Relaxed structures: Ta4AuC2As

In Ta4AuC2As, every Ta atom was replaced by Mo or Hf. Each began in the structure of Ta4AuC2As, and the atoms and the lattice relaxed within its symmetry.

Ta4AuC2As (P-6m2), relaxed in LDA (GPAW):
{"group": "P-6m2", "cell": {"a": 3.204, "c": 12.568}, "sites": [["As", "1b", 0, 0, 0.5], ["Au", "1e", "2/3", "1/3", 0], ["C", "2h", "1/3", "2/3", 0.2594], ["Ta", "2g", 0, 0, 0.1715], ["Ta", "2i", "2/3", "1/3", 0.3527]]}

Ta4AuC2As (P-6m2), relaxed in SCAN (GPAW):
{"group": "P-6m2", "cell": {"a": 3.242, "c": 12.541}, "sites": [["As", "1b", 0, 0, 0.5], ["Au", "1e", "2/3", "1/3", 0], ["C", "2h", "1/3", "2/3", 0.2591], ["Ta", "2g", 0, 0, 0.1713], ["Ta", "2i", "2/3", "1/3", 0.3525]]}

Ta4AuC2As (P-6m2), relaxed in r2SCAN-L (VASP):
{"group": "P-6m2", "cell": {"a": 3.268, "c": 12.681}, "sites": [["As", "1b", 0, 0, 0.5], ["Au", "1e", "2/3", "1/3", 0], ["C", "2h", "1/3", "2/3", 0.2601], ["Ta", "2g", 0, 0, 0.1727], ["Ta", "2i", "2/3", "1/3", 0.3532]]}

Mo4AuC2As (P-6m2), relaxed in PBEsol (our DFT code):
{"group": "P-6m2", "cell": {"a": 3.119, "c": 12.72}, "sites": [["As", "1b", 0, 0, 0.5], ["Au", "1e", "2/3", "1/3", 0], ["C", "2h", "1/3", "2/3", 0.2574], ["Mo", "2g", 0, 0, 0.1764], ["Mo", "2i", "2/3", "1/3", 0.3484]]}

Mo4AuC2As (P-6m2), relaxed in LDA (GPAW):
{"group": "P-6m2", "cell": {"a": 3.102, "c": 12.615}, "sites": [["As", "1b", 0, 0, 0.5], ["Au", "1e", "2/3", "1/3", 0], ["C", "2h", "1/3", "2/3", 0.2572], ["Mo", "2g", 0, 0, 0.1764], ["Mo", "2i", "2/3", "1/3", 0.3484]]}

Mo4AuC2As (P-6m2), relaxed in SCAN (GPAW):
{"group": "P-6m2", "cell": {"a": 3.157, "c": 12.553}, "sites": [["As", "1b", 0, 0, 0.5], ["Au", "1e", "2/3", "1/3", 0], ["C", "2h", "1/3", "2/3", 0.256], ["Mo", "2g", 0, 0, 0.1768], ["Mo", "2i", "2/3", "1/3", 0.3495]]}

Mo4AuC2As (P-6m2), relaxed in r2SCAN-L (VASP):
{"group": "P-6m2", "cell": {"a": 3.19, "c": 12.625}, "sites": [["As", "1b", 0, 0, 0.5], ["Au", "1e", "2/3", "1/3", 0], ["C", "2h", "1/3", "2/3", 0.2567], ["Mo", "2g", 0, 0, 0.1788], ["Mo", "2i", "2/3", "1/3", 0.3502]]}

Mo4AuC2As (P-6m2), relaxed in HSE06 (our DFT code):
{"group": "P-6m2", "cell": {"a": 3.127, "c": 12.7}, "sites": [["As", "1b", 0, 0, 0.5], ["Au", "1e", "2/3", "1/3", 0], ["C", "2h", "1/3", "2/3", 0.2577], ["Mo", "2g", 0, 0, 0.1792], ["Mo", "2i", "2/3", "1/3", 0.3498]]}

Hf4AuC2As (P-6m2), relaxed in PBEsol (our DFT code):
{"group": "P-6m2", "cell": {"a": 3.321, "c": 13.171}, "sites": [["As", "1b", 0, 0, 0.5], ["Au", "1e", "2/3", "1/3", 0], ["C", "2h", "1/3", "2/3", 0.2609], ["Hf", "2g", 0, 0, 0.1651], ["Hf", "2i", "2/3", "1/3", 0.3547]]}

Hf4AuC2As (P-6m2), relaxed in LDA (GPAW):
{"group": "P-6m2", "cell": {"a": 3.298, "c": 13.079}, "sites": [["As", "1b", 0, 0, 0.5], ["Au", "1e", "2/3", "1/3", 0], ["C", "2h", "1/3", "2/3", 0.2602], ["Hf", "2g", 0, 0, 0.1645], ["Hf", "2i", "2/3", "1/3", 0.354]]}

Hf4AuC2As (P-6m2), relaxed in SCAN (GPAW):
{"group": "P-6m2", "cell": {"a": 3.349, "c": 13.041}, "sites": [["As", "1b", 0, 0, 0.5], ["Au", "1e", "2/3", "1/3", 0], ["C", "2h", "1/3", "2/3", 0.2608], ["Hf", "2g", 0, 0, 0.1633], ["Hf", "2i", "2/3", "1/3", 0.3549]]}

Hf4AuC2As (P-6m2), relaxed in r2SCAN-L (VASP):
{"group": "P-6m2", "cell": {"a": 3.366, "c": 13.16}, "sites": [["As", "1b", 0, 0, 0.5], ["Au", "1e", "2/3", "1/3", 0], ["C", "2h", "1/3", "2/3", 0.2626], ["Hf", "2g", 0, 0, 0.1659], ["Hf", "2i", "2/3", "1/3", 0.3562]]}

Hf4AuC2As (P-6m2), relaxed in HSE06 (our DFT code):
{"group": "P-6m2", "cell": {"a": 3.364, "c": 13.173}, "sites": [["As", "1b", 0, 0, 0.5], ["Au", "1e", "2/3", "1/3", 0], ["C", "2h", "1/3", "2/3", 0.2628], ["Hf", "2g", 0, 0, 0.1657], ["Hf", "2i", "2/3", "1/3", 0.3563]]}

Mo4AuC2As (P-6m2), held on the lattice of Ta4AuC2As, relaxed in r2SCAN (our DFT code):
{"group": "P-6m2", "cell": {"a": 3.256, "c": 12.622}, "sites": [["As", "1b", 0, 0, 0.5], ["Au", "1e", "2/3", "1/3", 0], ["C", "2h", "1/3", "2/3", 0.2569], ["Mo", "2g", 0, 0, 0.1821], ["Mo", "2i", "2/3", "1/3", 0.3503]]}

Mo4AuC2As (P-6m2), held on the lattice of Ta4AuC2As, relaxed in PBEsol (our DFT code):
{"group": "P-6m2", "cell": {"a": 3.227, "c": 12.624}, "sites": [["As", "1b", 0, 0, 0.5], ["Au", "1e", "2/3", "1/3", 0], ["C", "2h", "1/3", "2/3", 0.2572], ["Mo", "2g", 0, 0, 0.1802], ["Mo", "2i", "2/3", "1/3", 0.3488]]}

Mo4AuC2As (P-6m2), held on the lattice of Ta4AuC2As, relaxed in LDA (GPAW):
{"group": "P-6m2", "cell": {"a": 3.204, "c": 12.569}, "sites": [["As", "1b", 0, 0, 0.5], ["Au", "1e", "2/3", "1/3", 0], ["C", "2h", "1/3", "2/3", 0.2572], ["Mo", "2g", 0, 0, 0.1798], ["Mo", "2i", "2/3", "1/3", 0.3482]]}

Mo4AuC2As (P-6m2), held on the lattice of Ta4AuC2As, relaxed in SCAN (GPAW):
{"group": "P-6m2", "cell": {"a": 3.243, "c": 12.537}, "sites": [["As", "1b", 0, 0, 0.5], ["Au", "1e", "2/3", "1/3", 0], ["C", "2h", "1/3", "2/3", 0.2558], ["Mo", "2g", 0, 0, 0.1801], ["Mo", "2i", "2/3", "1/3", 0.3497]]}

Mo4AuC2As (P-6m2), held on the lattice of Ta4AuC2As, relaxed in r2SCAN-L (VASP):
{"group": "P-6m2", "cell": {"a": 3.267, "c": 12.683}, "sites": [["As", "1b", 0, 0, 0.5], ["Au", "1e", "2/3", "1/3", 0], ["C", "2h", "1/3", "2/3", 0.2571], ["Mo", "2g", 0, 0, 0.1824], ["Mo", "2i", "2/3", "1/3", 0.3504]]}

Mo4AuC2As (P-6m2), held on the lattice of Ta4AuC2As, relaxed in HSE06 (our DFT code):
{"group": "P-6m2", "cell": {"a": 3.245, "c": 12.629}, "sites": [["As", "1b", 0, 0, 0.5], ["Au", "1e", "2/3", "1/3", 0], ["C", "2h", "1/3", "2/3", 0.2579], ["Mo", "2g", 0, 0, 0.186], ["Mo", "2i", "2/3", "1/3", 0.3527]]}
